Relaxed structures: MgGeN2

Biaxial strain was applied to MgGeN2 in the (10-10) plane. Positive strain is tensile. Indices refer to the conventional cell of the ordered crystal (R-3m). The atoms and the rest of the lattice relaxed, so that the only stress is the imposed one.

MgGeN2 (R-3m), -1% biaxial strain in the (10-10) plane, relaxed in r2SCAN (VASP):
{"group": "C2/m", "cell": {"a": 5.149, "b": 2.931, "c": 5.205, "beta": 109.54}, "sites": [["Ge", "2a", 0, 0, 0], ["Mg", "2d", 0, 0.5, 0.5], ["N", "4i", 0.2407, 0.5, 0.2247]]}

MgGeN2 (R-3m), -1% biaxial strain in the (10-10) plane, relaxed in PBEsol (Quantum ESPRESSO):
{"group": "C2/m", "cell": {"a": 5.158, "b": 2.936, "c": 5.225, "beta": 109.48}, "sites": [["Ge", "2a", 0, 0, 0], ["Mg", "2d", 0, 0.5, 0.5], ["N", "4i", 0.2405, 0.5, 0.2242]]}

MgGeN2 (R-3m), -2% biaxial strain in the (10-10) plane, relaxed in r2SCAN (VASP):
{"group": "C2/m", "cell": {"a": 5.172, "b": 2.901, "c": 5.168, "beta": 110.02}, "sites": [["Ge", "2a", 0, 0, 0], ["Mg", "2d", 0, 0.5, 0.5], ["N", "4i", 0.2401, 0.5, 0.2257]]}

MgGeN2 (R-3m), -2% biaxial strain in the (10-10) plane, relaxed in PBEsol (Quantum ESPRESSO):
{"group": "C2/m", "cell": {"a": 5.182, "b": 2.906, "c": 5.187, "beta": 109.96}, "sites": [["Ge", "2a", 0, 0, 0], ["Mg", "2d", 0, 0.5, 0.5], ["N", "4i", 0.2399, 0.5, 0.2252]]}

MgGeN2 (R-3m), -3% biaxial strain in the (10-10) plane, relaxed in r2SCAN (VASP):
{"group": "C2/m", "cell": {"a": 5.198, "b": 2.871, "c": 5.13, "beta": 110.49}, "sites": [["Ge", "2a", 0, 0, 0], ["Mg", "2d", 0, 0.5, 0.5], ["N", "4i", 0.2394, 0.5, 0.2267]]}

MgGeN2 (R-3m), -3% biaxial strain in the (10-10) plane, relaxed in PBEsol (Quantum ESPRESSO):
{"group": "C2/m", "cell": {"a": 5.208, "b": 2.876, "c": 5.15, "beta": 110.44}, "sites": [["Ge", "2a", 0, 0, 0], ["Mg", "2d", 0, 0.5, 0.5], ["N", "4i", 0.2392, 0.5, 0.2263]]}

MgGeN2 (R-3m), -3% biaxial strain in the (10-10) plane, other dimensions held, relaxed in r2SCAN (VASP):
{"group": "C2/m", "cell": {"a": 5.127, "b": 2.871, "c": 5.101, "beta": 109.58}, "sites": [["Ge", "2a", 0, 0, 0], ["Mg", "2d", 0, 0.5, 0.5], ["N", "4i", 0.2402, 0.5, 0.2269]]}

MgGeN2 (R-3m), -3% biaxial strain in the (10-10) plane, other dimensions held, relaxed in PBEsol (Quantum ESPRESSO):
{"group": "C2/m", "cell": {"a": 5.136, "b": 2.876, "c": 5.121, "beta": 109.53}, "sites": [["Ge", "2a", 0, 0, 0], ["Mg", "2d", 0, 0.5, 0.5], ["N", "4i", 0.24, 0.5, 0.2265]]}
